Relaxed structures: Bi2Sb2SeTe5

Sheets with different numbers of (001) layers were taken from layered Bi2Sb2SeTe5, stacked as in the bulk. Indices refer to the conventional cell of the ordered crystal (Pm). Each sheet stands free in vacuum, and its atoms and in-plane lattice relaxed.

Bi2Sb2SeTe5 (Pm), relaxed in PBE+D3(BJ) (VASP):
{"group": "Pm", "cell": {"a": 7.437, "b": 4.287, "c": 10.269, "beta": 103.62}, "sites": [["Bi", "1b", 0.1072, 0.5, 0.7911], ["Bi", "1b", 0.8982, 0.5, 0.1979], ["Sb", "1a", 0.3981, 0, 0.2009], ["Sb", "1a", 0.5924, 0, 0.8002], ["Se", "1a", 0.2301, 0, 0.6412], ["Te", "1a", 0.7846, 0, 0.3748], ["Te", "1a", 0.9998, 0, 0.9911], ["Te", "1b", 0.2915, 0.5, 0.3727], ["Te", "1b", 0.4971, 0.5, 0.0008], ["Te", "1b", 0.7009, 0.5, 0.6293]]}

A sheet of Bi2Sb2SeTe5 (Pm), 1 layer, relaxed in PBE+D3(BJ) (VASP):
10
Lattice="4.255 0 0 0 7.3856 0 0 0 20.4467" pbc="T T F"
Te 2.127 1.31 6.508
Te 0 4.846 6.465
Bi 2.127 6.156 8.205
Sb 0 2.469 8.271
Te 2.127 3.693 10.249
Te 0 0.007 10.29
Bi 2.127 1.267 12.321
Sb 0 4.864 12.29
Se 0 2.561 13.806
Te 2.127 6.062 14.011

A sheet of Bi2Sb2SeTe5 (Pm), 2 layers, relaxed in PBE+D3(BJ) (VASP):
20
Lattice="4.2707 0 0 0 7.4046 0 0 0 30.5367" pbc="T T F"
Te 2.135 1.277 6.544
Te 0 4.823 6.508
Bi 2.135 6.14 8.239
Sb 0 2.438 8.297
Te 2.135 3.667 10.262
Te 0 7.372 10.334
Bi 2.135 1.252 12.34
Sb 0 4.832 12.293
Se 0 2.519 13.858
Te 2.135 6.055 13.999
Te 0 7.282 16.542
Te 2.135 3.636 16.569
Bi 2.135 1.141 18.323
Sb 0 4.841 18.302
Te 2.135 6.05 20.303
Te 0 2.398 20.366
Sb 0 7.245 22.333
Bi 2.135 3.647 22.402
Se 0 4.948 23.866
Te 2.135 1.03 24.054
